Monoclinic In16Se11S from first principles

This crystal was built from In4Se3 (Pnnm) by replacing 8.33% of the Se by S in an ordered pattern.

How was it computed?
Structure relaxed by LDA in a DFT program. Relaxed separately: the machine-learned potential SevenNet-0.

Computing times, on virtual CPUs of a shared Intel Xeon (Granite Rapids) server
Method | k-points | One run
LDA | 2×2×6 | 3.3 min on 4 CPUs
SevenNet-0 | n/a | under 1 s on 1 CPU
One run is the wall time to compute the 28-atom cell from scratch, at fixed geometry with those k-points, plus any analysis of its bands, orbitals and charges, which differs between methods.

The formation energy's elemental references include the S8 molecule.

Where are the atoms?
The crystal is monoclinic (Pm). Its primitive cell in POSCAR format:
In16Se11S
1.0
12.0994 0.0101 0
0.0127 14.6956 0
0 0 4.0743
S Se In
1 11 16
Direct
0.6585 0.0791 0.5
0.3426 0.9137 0.5
0.1568 0.4143 0
0.8433 0.5853 0
0.6369 0.7314 0.5
0.3645 0.268 0.5
0.1375 0.7707 0
0.8632 0.2291 0
0.3527 0.5891 0.5
0.6475 0.4103 0.5
0.8513 0.9121 0
0.1489 0.0883 0
0.6018 0.5777 0
0.3991 0.4235 0
0.0987 0.9256 0.5
0.8902 0.0765 0.5
0.1438 0.5267 0.5
0.856 0.4735 0.5
0.6428 0.9777 0
0.3575 0.0252 0
0.0241 0.6851 0.5
0.9777 0.3161 0.5
0.5235 0.8185 0
0.479 0.1824 0
0.839 0.7943 0.5
0.1615 0.2058 0.5
0.3402 0.7073 0
0.6616 0.2927 0

What does the calculation predict?
Property | LDA | SevenNet-0
Formation energy (eV/atom) | −0.409 | −0.439
Volume per atom (Å³) | 25.87 | 29.28

It has no band gap in LDA. r2SCAN+D4 in a DFT program has no result, as its dispersion term jumps near this geometry.

What is known of its stability?
At 0 K, SevenNet-0 finds a vibration that is very soft or unstable.